Relaxed structures: Y2ScInN4

In Y2ScInN4, one In atom in 4 was replaced by Mg, Cd or Sn. All runs used one cell of 32 atoms, in which the atoms and the lattice relaxed.

Y2ScInN4 (C2/m), relaxed in r2SCAN+SOC:
{"group": "C2/m", "cell": {"a": 22.007, "b": 3.364, "c": 5.795, "beta": 95.68}, "sites": [["In", "4i", 0.122, 0, 0.3735], ["N", "4i", 0.0563, 0, 0.6899], ["N", "4i", 0.0576, 0.5, 0.1889], ["N", "4i", 0.1853, 0.5, 0.5603], ["N", "4i", 0.1867, 0, 0.0578], ["Sc", "2a", 0, 0, 0], ["Sc", "2d", 0, 0.5, 0.5], ["Y", "4i", 0.1211, 0.5, 0.8736], ["Y", "4i", 0.2498, 0.5, 0.2514]]}

Y2ScInN4 (C2/m), relaxed in HSE06:
{"group": "C2/m", "cell": {"a": 21.936, "b": 3.354, "c": 5.776, "beta": 95.61}, "sites": [["In", "4i", 0.1221, 0, 0.3735], ["N", "4i", 0.0564, 0, 0.6896], ["N", "4i", 0.0577, 0.5, 0.1889], ["N", "4i", 0.1854, 0.5, 0.5603], ["N", "4i", 0.1867, 0, 0.0583], ["Sc", "2a", 0, 0, 0], ["Sc", "2d", 0, 0.5, 0.5], ["Y", "4i", 0.1212, 0.5, 0.8736], ["Y", "4i", 0.2498, 0.5, 0.2515]]}

Mg substituting for In in Y2ScInN4 (C2/m), 1 in 4, relaxed in r2SCAN:
32
Lattice="0.5391 3.357 -5.7603 -0.538 3.3569 5.7603 10.9847 -1.6767 -0.0503" pbc="T T T"
N 10.122 1.68 -4.018
In 3.023 3.358 -3.616
N 7.218 3.359 -3.26
N 4.314 1.667 -2.543
In 8.516 1.68 -2.19
N 1.404 3.357 -1.801
Y 5.618 3.358 -1.474
N 9.814 0.001 -1.144
N 9.814 3.359 -1.144
Y 2.733 1.68 -0.741
Y 2.733 5.035 -0.741
N 6.921 1.679 -0.356
N 6.921 5.036 -0.356
Sc 0.017 0.001 0.003
Sc 0.031 3.357 0.028
N 4.065 0 0.321
N 4.057 3.357 0.327
Y 8.247 0.001 0.686
Y 8.252 3.358 0.688
N 1.153 1.686 1.071
N 1.154 5.029 1.072
Y 5.326 1.687 1.431
Y 5.327 5.028 1.431
N 9.588 1.68 1.741
Mg 2.482 3.358 2.144
N 6.681 3.357 2.503
Sc -0.243 1.691 2.869
Sc -0.242 5.025 2.869
N 3.775 1.69 3.217
In 7.966 1.68 3.572
N 0.87 3.357 3.954
Y 5.067 3.358 4.276

Mg substituting for In in Y2ScInN4 (C2/m), 1 in 4, relaxed in PBEsol:
32
Lattice="0.5395 3.3374 -5.7214 -0.5385 3.3377 5.7216 10.9181 -1.6671 -0.057" pbc="T T T"
N 10.073 1.67 -4.004
In 3.009 3.338 -3.595
N 7.166 3.339 -3.25
N 4.296 1.655 -2.521
In 8.463 1.67 -2.178
N 1.388 3.337 -1.784
Y 5.582 3.338 -1.467
N 9.763 0 -1.138
N 9.763 3.339 -1.139
Y 2.716 1.67 -0.737
Y 2.716 5.006 -0.737
N 6.876 1.671 -0.347
N 6.877 5.006 -0.347
Sc 0.017 0.001 0.002
Sc 0.03 3.337 0.025
N 4.043 0 0.308
N 4.03 3.338 0.316
Y 8.199 0.001 0.676
Y 8.203 3.339 0.678
N 1.141 1.679 1.06
N 1.141 4.997 1.06
Y 5.297 1.677 1.418
Y 5.298 4.999 1.418
N 9.535 1.67 1.719
Mg 2.463 3.338 2.125
N 6.631 3.338 2.475
Sc -0.243 1.68 2.848
Sc -0.242 4.997 2.849
N 3.757 1.684 3.201
In 7.914 1.67 3.544
N 0.86 3.338 3.927
Y 5.031 3.339 4.245

Mg substituting for In in Y2ScInN4 (C2/m), 1 in 4, relaxed in r2SCAN+SOC:
32
Lattice="0.5383 3.3568 -5.7598 -0.5371 3.3565 5.7597 10.9839 -1.6764 -0.0486" pbc="T T T"
N 10.121 1.681 -4.016
In 3.022 3.357 -3.616
N 7.217 3.359 -3.26
N 4.314 1.668 -2.543
In 8.514 1.68 -2.186
N 1.403 3.357 -1.801
Y 5.618 3.358 -1.474
N 9.814 0 -1.142
N 9.814 3.359 -1.143
Y 2.733 1.679 -0.741
Y 2.733 5.035 -0.741
N 6.921 1.68 -0.357
N 6.922 5.036 -0.357
Sc 0.017 0.001 0.004
Sc 0.031 3.356 0.03
N 4.065 0.001 0.321
N 4.057 3.358 0.327
Y 8.246 0.002 0.689
Y 8.252 3.358 0.691
N 1.153 1.686 1.071
N 1.154 5.028 1.071
Y 5.326 1.687 1.431
Y 5.327 5.028 1.432
N 9.588 1.68 1.742
Mg 2.482 3.357 2.143
N 6.681 3.358 2.503
Sc -0.243 1.688 2.87
Sc -0.242 5.022 2.871
N 3.776 1.691 3.217
In 7.965 1.68 3.575
N 0.871 3.357 3.953
Y 5.068 3.358 4.275

Mg substituting for In in Y2ScInN4 (C2/m), 1 in 4, relaxed in HSE06:
32
Lattice="0.5383 3.3482 -5.7428 -0.5371 3.3472 5.7423 10.947 -1.6719 -0.0519" pbc="T T T"
N 10.084 1.675 -4.004
In 3.018 3.349 -3.608
N 7.196 3.35 -3.25
N 4.302 1.666 -2.537
In 8.482 1.675 -2.182
N 1.401 3.347 -1.797
Y 5.601 3.349 -1.472
N 9.778 0.001 -1.141
N 9.778 3.348 -1.141
Y 2.727 1.676 -0.741
Y 2.727 5.022 -0.741
N 6.9 1.674 -0.359
N 6.9 5.023 -0.359
Sc 0.018 0.002 0.003
Sc 0.03 3.348 0.027
N 4.05 0 0.32
N 4.046 3.348 0.323
Y 8.215 0.002 0.683
Y 8.221 3.349 0.685
N 1.149 1.677 1.066
N 1.15 5.018 1.066
Y 5.307 1.683 1.425
Y 5.308 5.014 1.425
N 9.553 1.675 1.736
Mg 2.478 3.349 2.133
N 6.658 3.348 2.495
Sc -0.244 1.687 2.861
Sc -0.242 5.012 2.861
N 3.764 1.682 3.206
In 7.934 1.675 3.562
N 0.865 3.347 3.944
Y 5.049 3.349 4.26

Cd substituting for In in Y2ScInN4 (C2/m), 1 in 4, relaxed in r2SCAN:
32
Lattice="0.5379 3.3724 -5.7734 -0.5361 3.3719 5.7733 11.021 -1.6831 -0.0439" pbc="T T T"
Y 5.89 1.682 -4.335
N 10.13 1.685 -4.007
In 3.03 3.374 -3.626
N 7.251 3.376 -3.27
N 4.373 1.728 -2.516
In 8.541 1.688 -2.192
N 1.416 3.371 -1.806
Y 5.671 3.373 -1.469
N 9.836 0.013 -1.146
N 9.835 3.365 -1.143
Y 2.745 1.689 -0.743
Y 2.745 5.057 -0.742
N 6.958 5.068 -0.351
N 6.952 1.679 -0.349
Sc 0.002 0.001 -0.003
Sc 0.013 3.371 0.013
N 4.068 0 0.324
N 4.124 3.373 0.28
Y 8.277 0.003 0.697
Y 8.282 3.374 0.702
N 1.113 1.641 1.045
N 1.115 5.103 1.047
Y 5.352 1.695 1.438
N 9.626 1.69 1.75
Cd 2.495 3.373 2.146
N 6.69 3.371 2.508
Sc -0.251 1.698 2.876
Sc -0.247 5.051 2.874
N 3.834 1.647 3.258
In 7.995 1.69 3.587
N 0.822 3.37 4.013
Y 5.1 3.374 4.296

Cd substituting for In in Y2ScInN4 (C2/m), 1 in 4, relaxed in PBEsol:
32
Lattice="0.5391 3.352 -5.7323 -0.5373 3.3523 5.7326 10.9501 -1.6731 -0.0527" pbc="T T T"
Y 5.858 1.672 -4.308
N 10.077 1.676 -3.993
In 3.015 3.353 -3.603
N 7.197 3.356 -3.26
N 4.352 1.715 -2.494
In 8.486 1.678 -2.182
N 1.401 3.352 -1.788
Y 5.633 3.353 -1.462
N 9.781 0.012 -1.142
N 9.78 3.345 -1.138
Y 2.726 1.679 -0.739
Y 2.727 5.027 -0.739
N 6.904 1.67 -0.342
N 6.91 5.038 -0.343
Sc 0.015 3.35 0.012
N 4.045 0.001 0.309
N 4.096 3.354 0.267
Y 8.224 0.003 0.686
Y 8.23 3.354 0.692
N 1.1 1.633 1.034
N 1.103 5.07 1.036
Y 5.318 1.685 1.423
N 9.57 1.68 1.725
Cd 2.48 3.353 2.127
N 6.636 3.351 2.478
Sc -0.249 1.688 2.854
Sc -0.245 5.018 2.853
N 3.812 1.641 3.238
In 7.94 1.68 3.556
N 0.809 3.351 3.986
Y 5.059 3.354 4.262
Sc -0.538 3.353 5.728

Cd substituting for In in Y2ScInN4 (C2/m), 1 in 4, relaxed in r2SCAN+SOC:
32
Lattice="0.538 3.3717 -5.7727 -0.5361 3.372 5.773 11.0196 -1.6828 -0.0443" pbc="T T T"
Y 5.89 1.682 -4.335
N 10.129 1.686 -4.007
In 3.03 3.373 -3.625
N 7.25 3.376 -3.27
N 4.371 1.728 -2.517
In 8.54 1.688 -2.191
N 1.416 3.372 -1.806
Y 5.67 3.373 -1.469
N 9.834 0.012 -1.147
N 9.834 3.365 -1.143
Y 2.745 1.689 -0.742
Y 2.745 5.056 -0.742
N 6.952 1.679 -0.35
N 6.957 5.069 -0.352
Sc 0.002 0.001 -0.002
Sc 0.014 3.371 0.015
N 4.068 0.001 0.323
N 4.124 3.374 0.279
Y 8.276 0.003 0.697
Y 8.282 3.374 0.703
N 1.113 1.64 1.046
N 1.116 5.102 1.047
Y 5.351 1.695 1.438
N 9.625 1.691 1.749
Cd 2.494 3.373 2.146
N 6.689 3.371 2.507
Sc -0.251 1.695 2.877
Sc -0.247 5.048 2.876
N 3.832 1.648 3.257
In 7.994 1.689 3.588
N 0.822 3.372 4.013
Y 5.1 3.374 4.295

Cd substituting for In in Y2ScInN4 (C2/m), 1 in 4, relaxed in HSE06:
32
Lattice="0.5357 3.3637 -5.7531 -0.5339 3.3623 5.7525 10.983 -1.6785 -0.043" pbc="T T T"
Y 5.868 1.678 -4.318
N 10.094 1.68 -3.991
In 3.026 3.365 -3.614
N 7.228 3.367 -3.257
N 4.358 1.724 -2.507
In 8.504 1.683 -2.18
N 1.414 3.363 -1.803
Y 5.65 3.364 -1.463
N 9.803 0.012 -1.141
N 9.802 3.357 -1.138
Y 2.74 1.685 -0.741
Y 2.74 5.043 -0.74
N 6.932 1.673 -0.352
N 6.937 5.054 -0.354
Sc 0.001 0.001 -0.002
Sc 0.012 3.361 0.011
N 4.053 0 0.326
N 4.11 3.364 0.282
Y 8.243 0.003 0.698
Y 8.248 3.364 0.701
N 1.109 1.635 1.039
N 1.112 5.091 1.04
Y 5.331 1.69 1.434
N 9.589 1.685 1.746
Cd 2.491 3.364 2.138
N 6.669 3.361 2.5
Sc -0.251 1.694 2.866
Sc -0.249 5.04 2.863
N 3.821 1.641 3.246
In 7.962 1.684 3.577
N 0.825 3.36 3.995
Y 5.085 3.364 4.281

Sn substituting for In in Y2ScInN4 (C2/m), 1 in 4, relaxed in r2SCAN:
32
Lattice="0.535 3.3554 -5.7661 -0.5353 3.3557 5.7663 10.9868 -1.6783 -0.0437" pbc="T T T"
Y 5.9 1.681 -4.343
N 10.15 1.68 -4.032
In 3.008 3.355 -3.626
N 7.211 3.352 -3.242
Sc 11.248 0.006 -2.931
Sc 11.248 3.349 -2.932
N 4.25 1.628 -2.592
In 8.496 1.678 -2.184
N 1.404 3.355 -1.8
Y 5.644 -0.001 -1.457
Y 5.631 3.356 -1.463
N 9.844 -0.015 -1.111
N 9.845 3.369 -1.116
Y 2.724 1.676 -0.739
Y 2.724 5.035 -0.738
N 6.911 1.688 -0.376
N 6.901 5.022 -0.375
Sc 10.975 1.677 -0.06
N 4.071 0 0.331
N 4.03 3.353 0.364
Y 8.256 0.001 0.702
Y 8.253 3.354 0.701
N 1.222 1.743 1.13
N 1.219 4.973 1.129
Y 5.363 1.673 1.423
N 9.576 1.675 1.759
Sn 2.476 3.355 2.146
N 6.698 3.361 2.523
N 3.72 1.723 3.175
In 7.967 1.679 3.57
N 0.918 3.355 3.921
Sc 10.412 1.676 5.696

Sn substituting for In in Y2ScInN4 (C2/m), 1 in 4, relaxed in PBEsol:
32
Lattice="0.5382 3.3357 -5.7283 -0.5384 3.3362 5.7286 10.9225 -1.6683 -0.0554" pbc="T T T"
Y 5.875 1.671 -4.322
N 10.102 1.67 -4.023
In 2.997 3.335 -3.607
N 7.167 3.333 -3.235
Sc 11.183 0.007 -2.923
Sc 11.184 3.33 -2.923
N 4.236 1.62 -2.572
In 8.447 1.669 -2.177
N 1.388 3.335 -1.782
Y 5.611 -0.001 -1.451
Y 5.593 3.336 -1.459
N 9.792 -0.014 -1.112
N 9.792 3.348 -1.117
Y 2.708 1.666 -0.738
Y 2.707 5.006 -0.737
N 6.867 1.679 -0.372
N 6.857 4.993 -0.371
Sc 10.908 1.667 -0.073
N 4.052 0 0.314
N 4.012 3.333 0.346
Y 8.21 0.001 0.688
Y 8.206 3.335 0.688
N 1.204 1.729 1.115
N 1.201 4.948 1.114
Y 5.336 1.664 1.407
N 9.526 1.666 1.73
Sn 2.462 3.336 2.126
N 6.65 3.342 2.492
N 3.702 1.711 3.158
In 7.914 1.669 3.54
N 0.897 3.336 3.904
Sc 10.351 1.667 5.649

Sn substituting for In in Y2ScInN4 (C2/m), 1 in 4, relaxed in r2SCAN+SOC:
32
Lattice="0.5363 3.3544 -5.7658 -0.5366 3.3548 5.766 10.9869 -1.6777 -0.0462" pbc="T T T"
Y 5.902 1.681 -4.344
N 10.151 1.679 -4.036
In 3.009 3.354 -3.627
N 7.213 3.351 -3.243
Sc 11.25 0.007 -2.933
Sc 11.25 3.349 -2.933
N 4.249 1.626 -2.594
In 8.497 1.678 -2.185
N 1.403 3.354 -1.799
Y 5.646 -0.001 -1.457
Y 5.632 3.355 -1.464
N 9.842 -0.015 -1.115
N 9.842 3.367 -1.121
Y 2.725 1.675 -0.739
Y 2.724 5.033 -0.739
N 6.91 1.688 -0.377
N 6.899 5.02 -0.376
Sc 10.975 1.676 -0.063
N 4.072 0 0.329
N 4.03 3.352 0.362
Y 8.258 0.001 0.701
Y 8.254 3.353 0.7
N 1.221 1.742 1.128
N 1.218 4.972 1.128
Y 5.364 1.673 1.422
N 9.575 1.675 1.756
Sn 2.476 3.355 2.145
N 6.699 3.36 2.522
N 3.717 1.724 3.173
In 7.967 1.678 3.568
N 0.916 3.354 3.921
Sc 10.411 1.676 5.694

Sn substituting for In in Y2ScInN4 (C2/m), 1 in 4, relaxed in HSE06:
32
Lattice="0.531 3.3432 -5.7458 -0.5316 3.3431 5.7457 10.9488 -1.6724 -0.0397" pbc="T T T"
Y 5.877 1.675 -4.326
N 10.113 1.672 -4.014
In 2.998 3.343 -3.612
N 7.185 3.34 -3.227
Sc 11.209 0.006 -2.917
Sc 11.209 3.338 -2.917
N 4.232 1.619 -2.584
In 8.463 1.671 -2.174
N 1.4 3.343 -1.794
Y 5.624 -0.002 -1.45
Y 5.612 3.343 -1.456
N 9.809 -0.016 -1.104
N 9.808 3.354 -1.11
Y 2.718 1.669 -0.736
Y 2.718 5.016 -0.735
N 6.889 1.681 -0.374
N 6.878 5.003 -0.373
Sc 10.937 1.67 -0.055
N 4.054 0 0.333
N 4.012 3.341 0.369
Y 8.224 0.001 0.701
Y 8.221 3.341 0.7
N 1.221 1.739 1.127
N 1.218 4.954 1.126
Y 5.344 1.668 1.42
N 9.543 1.668 1.758
Sn 2.471 3.343 2.138
N 6.676 3.349 2.517
N 3.704 1.718 3.163
In 7.938 1.672 3.559
N 0.918 3.343 3.906
Sc 10.377 1.67 5.679
